Relaxed structures: Pb3Zr2TiO9

In Pb3Zr2TiO9, a fraction x of the Pb atoms was replaced by Ba. Every composition used one cell of 15 atoms with 3 of these sites, and the atoms and the lattice relaxed.

Pb3Zr2TiO9 (P3m1), relaxed in PBE (VASP):
{"group": "P3m1", "cell": {"a": 5.828, "c": 7.274}, "sites": [["O", "3d", 0.0005, 0.5002, 0.478], ["O", "3d", 0.1764, 0.3528, 0.1601], ["O", "3d", 0.3201, 0.1601, 0.8189], ["Pb", "1a", 0, 0, 0.5582], ["Pb", "1b", "1/3", "2/3", 0.9049], ["Pb", "1c", "2/3", "1/3", 0.2239], ["Ti", "1b", "1/3", "2/3", 0.3544], ["Zr", "1a", 0, 0, 0.0235], ["Zr", "1c", "2/3", "1/3", 0.6795]]}
